Relaxed structures: Ba2RuN2

In Ba2RuN2, one Ba atom in 10 was replaced by La or Lu. All runs used one cell of 25 atoms, in which the atoms and the lattice relaxed.

Ba2RuN2 (I4/mmm), relaxed in SOGGA (VASP):
{"group": "I4/mmm", "cell": {"a": 4.085, "c": 12.918}, "sites": [["Ba", "4e", 0, 0, 0.362], ["N", "4e", 0, 0, 0.1391], ["Ru", "2a", 0, 0, 0]]}

Ba2RuN2 (I4/mmm), relaxed in r2SCAN+D3(BJ)-ATM (our DFT code):
{"group": "I4/mmm", "cell": {"a": 4.148, "c": 13.044}, "sites": [["Ba", "4e", 0, 0, 0.3611], ["N", "4e", 0, 0, 0.1385], ["Ru", "2a", 0, 0, 0]]}

La substituting for Ba in Ba2RuN2 (I4/mmm), 1 in 10, relaxed in r2SCAN (our DFT code):
{"group": "I4", "cell": {"a": 9.274, "c": 12.869}, "sites": [["Ba", "2a", 0, 0, 0.7595], ["Ba", "8c", 0.0993, 0.2988, 0.2608], ["Ba", "8c", 0.1016, 0.2995, 0.5382], ["La", "2a", 0, 0, 0.0435], ["N", "2a", 0, 0, 0.2482], ["N", "2a", 0, 0, 0.5314], ["N", "8c", 0.0896, 0.268, 0.0429], ["N", "8c", 0.0975, 0.2968, 0.7622], ["Ru", "2a", 0, 0, 0.3914], ["Ru", "8c", 0.0986, 0.2944, 0.9025]]}

La substituting for Ba in Ba2RuN2 (I4/mmm), 1 in 10, relaxed in PBEsol (our DFT code):
{"group": "I4", "cell": {"a": 9.135, "c": 12.744}, "sites": [["Ba", "2a", 0, 0, 0.7596], ["Ba", "8c", 0.0992, 0.2987, 0.2614], ["Ba", "8c", 0.1006, 0.3, 0.5376], ["La", "2a", 0, 0, 0.0422], ["N", "2a", 0, 0, 0.2475], ["N", "2a", 0, 0, 0.5324], ["N", "8c", 0.0906, 0.2689, 0.044], ["N", "8c", 0.098, 0.2975, 0.7613], ["Ru", "2a", 0, 0, 0.3914], ["Ru", "8c", 0.0988, 0.2939, 0.9025]]}

La substituting for Ba in Ba2RuN2 (I4/mmm), 1 in 10, relaxed in SOGGA (VASP):
{"group": "I4", "cell": {"a": 9.085, "c": 12.713}, "sites": [["Ba", "2a", 0, 0, 0.7593], ["Ba", "8c", 0.0989, 0.2989, 0.2619], ["Ba", "8c", 0.0996, 0.3004, 0.5373], ["La", "2a", 0, 0, 0.0416], ["N", "2a", 0, 0, 0.2471], ["N", "2a", 0, 0, 0.5322], ["N", "8c", 0.0915, 0.27, 0.0442], ["N", "8c", 0.0985, 0.2979, 0.7612], ["Ru", "2a", 0, 0, 0.3911], ["Ru", "8c", 0.0987, 0.293, 0.9025]]}

La substituting for Ba in Ba2RuN2 (I4/mmm), 1 in 10, relaxed in r2SCAN+D3(BJ)-ATM (our DFT code):
{"group": "I4", "cell": {"a": 9.231, "c": 12.837}, "sites": [["Ba", "2a", 0, 0, 0.7592], ["Ba", "8c", 0.0994, 0.2989, 0.2608], ["Ba", "8c", 0.1009, 0.2998, 0.5382], ["La", "2a", 0, 0, 0.0432], ["N", "2a", 0, 0, 0.248], ["N", "2a", 0, 0, 0.5316], ["N", "8c", 0.09, 0.2687, 0.0432], ["N", "8c", 0.0975, 0.2969, 0.7619], ["Ru", "2a", 0, 0, 0.3913], ["Ru", "8c", 0.0988, 0.2944, 0.9025]]}

La substituting for Ba in Ba2RuN2 (I4/mmm), 1 in 10, relaxed in HSE06 (our DFT code):
{"group": "I4", "cell": {"a": 9.263, "c": 12.848}, "sites": [["Ba", "2a", 0, 0, 0.7588], ["Ba", "8c", 0.0992, 0.2988, 0.2603], ["Ba", "8c", 0.1026, 0.2993, 0.5386], ["La", "2a", 0, 0, 0.0443], ["N", "2a", 0, 0, 0.2489], ["N", "2a", 0, 0, 0.5303], ["N", "8c", 0.0897, 0.2683, 0.0421], ["N", "8c", 0.098, 0.2967, 0.7631], ["Ru", "2a", 0, 0, 0.3912], ["Ru", "8c", 0.0978, 0.2936, 0.9024]]}

Lu substituting for Ba in Ba2RuN2 (I4/mmm), 1 in 10, relaxed in r2SCAN (our DFT code):
{"group": "I4", "cell": {"a": 9.306, "c": 12.598}, "sites": [["Ba", "2a", 0, 0, 0.7646], ["Ba", "8c", 0.1002, 0.2988, 0.2571], ["Ba", "8c", 0.1102, 0.297, 0.5373], ["Lu", "2a", 0, 0, 0.0589], ["N", "2a", 0, 0, 0.2417], ["N", "2a", 0, 0, 0.5298], ["N", "8c", 0.0781, 0.2373, 0.0427], ["N", "8c", 0.0975, 0.2948, 0.7621], ["Ru", "2a", 0, 0, 0.3879], ["Ru", "8c", 0.0972, 0.2938, 0.9052]]}

Lu substituting for Ba in Ba2RuN2 (I4/mmm), 1 in 10, relaxed in PBEsol (our DFT code):
{"group": "I4", "cell": {"a": 9.144, "c": 12.516}, "sites": [["Ba", "2a", 0, 0, 0.7635], ["Ba", "8c", 0.1001, 0.2985, 0.2579], ["Ba", "8c", 0.1083, 0.2975, 0.5371], ["Lu", "2a", 0, 0, 0.0571], ["N", "2a", 0, 0, 0.2407], ["N", "2a", 0, 0, 0.5302], ["N", "8c", 0.0799, 0.2397, 0.0441], ["N", "8c", 0.0984, 0.2956, 0.7612], ["Ru", "2a", 0, 0, 0.3875], ["Ru", "8c", 0.0974, 0.2933, 0.905]]}

Lu substituting for Ba in Ba2RuN2 (I4/mmm), 1 in 10, relaxed in SOGGA (VASP):
{"group": "I4", "cell": {"a": 9.079, "c": 12.515}, "sites": [["Ba", "2a", 0, 0, 0.7624], ["Ba", "8c", 0.0995, 0.2986, 0.2589], ["Ba", "8c", 0.1062, 0.2985, 0.5368], ["Lu", "2a", 0, 0, 0.0558], ["N", "2a", 0, 0, 0.2406], ["N", "2a", 0, 0, 0.5297], ["N", "8c", 0.0814, 0.2419, 0.0445], ["N", "8c", 0.0986, 0.2961, 0.7612], ["Ru", "2a", 0, 0, 0.3872], ["Ru", "8c", 0.0974, 0.2914, 0.9046]]}

Lu substituting for Ba in Ba2RuN2 (I4/mmm), 1 in 10, relaxed in r2SCAN+D3(BJ)-ATM (our DFT code):
{"group": "I4", "cell": {"a": 9.255, "c": 12.578}, "sites": [["Ba", "2a", 0, 0, 0.764], ["Ba", "8c", 0.1004, 0.2988, 0.2571], ["Ba", "8c", 0.1092, 0.2974, 0.5374], ["Lu", "2a", 0, 0, 0.0584], ["N", "2a", 0, 0, 0.2415], ["N", "2a", 0, 0, 0.53], ["N", "8c", 0.0785, 0.2382, 0.0431], ["N", "8c", 0.0976, 0.2949, 0.7618], ["Ru", "2a", 0, 0, 0.3878], ["Ru", "8c", 0.0973, 0.2938, 0.9051]]}
